Trigonal Hf2MoCN2 from first principles

This crystal was derived from Hf2ZrCN2 (P-3m1; itself made from HfN by substitution) by replacing Zr by Mo.

How was it computed?
VASP relaxed the cell in r2SCAN, with PBE PAW potentials (C, N, Mo_sv, Hf_pv), a 520 eV cutoff, Gaussian smearing of 0.1 eV. A copy was also relaxed with PBE (VASP) and the machine-learned potential SevenNet-0.

Computing times, on virtual CPUs of a shared server
Method | k-points | One run
r2SCAN (VASP) | 13×13×5 | not given
r2SCAN (GPAW) | 13×13×5 | 4.4 min on 8 CPUs
PBE (VASP) | 13×13×5 | not given
TPSS (VASP) | 13×13×5 | not given
SevenNet-0 | n/a | under 1 s on 1 CPU
One run is the wall time to compute the 6-atom cell from scratch, at fixed geometry with those k-points, plus any analysis of its bands, orbitals and charges, which differs between methods.

A machine-learned potential finds that this structure, once disturbed, distorts and gains at least 12 meV per atom. The formation energy's elemental references include diamond-cubic C. The density of states is a broadened average over interpolated bands, and can be 20% or more from the value at the Fermi level itself.

What does the calculation predict?
Property | r2SCAN | PBE | SevenNet-0
Formation energy (eV/atom) | −1.169 | −0.993 | −1.034
Volume per atom (Å³) | 11.32 | 11.43 | 11.41
Bulk modulus (GPa) | n/a | n/a | 289
Density of states at E_F (states/eV per atom) | 0.37 | 0.39 | n/a

It has no band gap in r2SCAN, and the states at the Fermi level are mainly Mo d.

What is known of its stability?
At 0 K, SevenNet-0 finds it unstable, with imaginary vibration in a supercell of 24 atoms (down to 99i cm⁻¹).

Where are the atoms?
The crystal is trigonal (P-3m1). Its primitive cell in POSCAR format:
Hf2MoCN2
1.0
1.5979 -2.7677 0
1.5979 2.7677 0
0 0 7.681
C N Mo Hf
1 2 1 2
Direct
0 0 0.5
0.6667 0.3333 0.836
0.3333 0.6667 0.164
0 0 0
0.3333 0.6667 0.6747
0.6667 0.3333 0.3253